Relaxed structures: Ti2MoCN2

In Ti2MoCN2, one N atom in 8 was replaced by O, P or S. All runs used one cell of 24 atoms, in which the atoms and the lattice relaxed.

Ti2MoCN2 (P-6m2), relaxed in PBEsol (VASP):
{"group": "P-6m2", "cell": {"a": 2.882, "c": 8.266}, "sites": [["C", "1c", "1/3", "2/3", 0], ["Mo", "1f", "2/3", "1/3", 0.5], ["N", "2h", "1/3", "2/3", 0.3413], ["Ti", "2i", "2/3", "1/3", 0.1602]]}

O substituting for N in Ti2MoCN2 (P-6m2), 1 in 8, relaxed in PBEsol (VASP):
{"group": "P3m1", "cell": {"a": 5.763, "c": 8.29}, "sites": [["C", "1a", 0, 0, 0.9985], ["C", "3d", 0.5, 0, 0.0001], ["Mo", "1c", "2/3", "1/3", 0.4988], ["Mo", "3d", 0.1687, 0.3374, 0.4987], ["N", "1a", 0, 0, 0.3432], ["N", "3d", 0.0005, 0.5003, 0.6578], ["N", "3d", 0.0022, 0.5011, 0.3405], ["O", "1a", 0, 0, 0.6641], ["Ti", "1c", "2/3", "1/3", 0.1585], ["Ti", "1c", "2/3", "1/3", 0.8386], ["Ti", "3d", 0.1665, 0.3331, 0.1604], ["Ti", "3d", 0.1683, 0.3365, 0.8419]]}

P substituting for N in Ti2MoCN2 (P-6m2), 1 in 8, relaxed in PBEsol (VASP):
{"group": "P3m1", "cell": {"a": 5.848, "c": 8.397}, "sites": [["C", "1a", 0, 0, 0.0056], ["C", "3d", 0.5024, 0.0049, 0.0036], ["Mo", "1c", "2/3", "1/3", 0.498], ["Mo", "3d", 0.1725, 0.345, 0.4916], ["N", "1a", 0, 0, 0.3388], ["N", "3d", 0.0041, 0.502, 0.6522], ["N", "3d", 0.5028, 0.0056, 0.337], ["P", "1a", 0, 0, 0.6717], ["Ti", "1c", "2/3", "1/3", 0.1603], ["Ti", "1c", "2/3", "1/3", 0.8392], ["Ti", "3d", 0.1653, 0.3306, 0.1617], ["Ti", "3d", 0.1757, 0.3513, 0.8494]]}

S substituting for N in Ti2MoCN2 (P-6m2), 1 in 8, relaxed in PBEsol (VASP):
{"group": "P3m1", "cell": {"a": 5.833, "c": 8.399}, "sites": [["C", "1a", 0, 0, 0.0043], ["C", "3d", 0.5026, 0.0052, 0.0032], ["Mo", "1c", "2/3", "1/3", 0.4975], ["Mo", "3d", 0.1725, 0.3449, 0.492], ["N", "1a", 0, 0, 0.3398], ["N", "3d", 0.0037, 0.5018, 0.6521], ["N", "3d", 0.5018, 0.0035, 0.3368], ["S", "1a", 0, 0, 0.6751], ["Ti", "1c", "2/3", "1/3", 0.16], ["Ti", "1c", "2/3", "1/3", 0.8402], ["Ti", "3d", 0.166, 0.332, 0.1615], ["Ti", "3d", 0.1749, 0.3498, 0.8487]]}
